Computed properties of Ba4GeBr4 (C2/m)

The starting structure is a calculated one from the Alexandria database (agm006032532).

How was it computed?
The geometry is from HSE06 (our DFT code, 420 eV cutoff) under symmetry constraints. Single-point runs followed with GLLB-SC (GPAW). Values from r2SCAN (our DFT code) and the machine-learned potential PET-MAD-S 1.6 follow a separate relaxation.

Computing times, on virtual CPUs of a shared AMD EPYC server
Method | k-points | One run
HSE06 (our DFT code) | 6×6×6 | 1.8 min on 12 CPUs
HSE06 (VASP) | 3×3×3 | not given
r2SCAN (our DFT code) | 6×6×6 | 2.2 min on 2 CPUs
GLLB-SC (GPAW) | 6×6×6 | not given
HISS+SOC (our DFT code) | 3×3×3 | 1.9 min on 6 CPUs
PET-MAD-S 1.6 | n/a | under 1 s on 1 CPU
One run is the wall time to compute the 9-atom cell from scratch, at fixed geometry with those k-points, plus any analysis of its bands, orbitals and charges, which differs between methods. Semilocal runs correct the energies, forces and stresses of HSE06 (VASP) for a coarse k-mesh, and a single run's time leaves them out.

The formation energy's elemental references include the Br2 molecule.

Where are the atoms?
The crystal is monoclinic, C2/m (No. 12), with a = 16.297 Å, b = 4.845 Å, c = 11.806 Å, β = 120.8°. Its sites are Ge 2a (0, 0, 0); Br 4i (0.7949, 0, 0.1859), 4i (0.3728, 0, 0.6020); Ba 4i (0.1968, 0, 0.2775), 4i (0.4214, 0, 0.1057).

What does the calculation predict?
Band gap (eV): HSE06 gives 0.91, r2SCAN gives 0.58, GLLB-SC gives 1.52
Formation energy (eV/atom): HSE06 gives −1.880, r2SCAN gives −2.000, PET-MAD-S 1.6 gives −2.030
Volume per atom (Å³): HSE06 gives 44.47, r2SCAN gives 44.06, PET-MAD-S 1.6 gives 44.05
Bulk modulus (GPa): PET-MAD-S 1.6 gives 16
Harmonic-mean electron mass (m_e): r2SCAN gives 0.559
Shear modulus (GPa): PET-MAD-S 1.6 gives 7
Debye temperature from elasticity (K): PET-MAD-S 1.6 gives 129
Highest TO phonon at Γ (cm⁻¹): PET-MAD-S 1.6 gives 146

In HSE06 the gap is nearly direct; the valence edge is mainly Ge p and Ba d.

What is known of its stability?
At 0 K, PBEsol in our DFT code finds no imaginary vibration at the zone centre.